Relaxed structures: PtNiSi2

Hydrostatic pressure was applied to PtNiSi2. The atoms and the lattice relaxed at each pressure.

PtNiSi2 (Pmn21), at 3 GPa, relaxed in PBEsol (Quantum ESPRESSO):
{"group": "Pmn2_1", "cell": {"a": 3.478, "b": 5.313, "c": 5.722}, "sites": [["Ni", "2a", 0, 0.7546, 0.808], ["Pt", "2a", 0, 0.2592, 0.6842], ["Si", "2a", 0, 0.4198, 0.0894], ["Si", "2a", 0, 0.9265, 0.4184]]}

PtNiSi2 (Pmn21), at 6 GPa, relaxed in PBEsol (Quantum ESPRESSO):
{"group": "Pmn2_1", "cell": {"a": 3.463, "b": 5.288, "c": 5.688}, "sites": [["Ni", "2a", 0, 0.7556, 0.8086], ["Pt", "2a", 0, 0.2603, 0.6834], ["Si", "2a", 0, 0.4183, 0.0898], ["Si", "2a", 0, 0.9261, 0.4182]]}

PtNiSi2 (Pmn21), at 9 GPa, relaxed in PBEsol (Quantum ESPRESSO):
{"group": "Pmn2_1", "cell": {"a": 3.45, "b": 5.265, "c": 5.659}, "sites": [["Ni", "2a", 0, 0.7565, 0.8091], ["Pt", "2a", 0, 0.2612, 0.6827], ["Si", "2a", 0, 0.417, 0.0903], ["Si", "2a", 0, 0.9256, 0.4179]]}

PtNiSi2 (Pmn21), at 12 GPa, relaxed in PBEsol (Quantum ESPRESSO):
{"group": "Pmn2_1", "cell": {"a": 3.438, "b": 5.243, "c": 5.631}, "sites": [["Ni", "2a", 0, 0.7573, 0.8096], ["Pt", "2a", 0, 0.2621, 0.682], ["Si", "2a", 0, 0.4157, 0.0908], ["Si", "2a", 0, 0.9252, 0.4176]]}
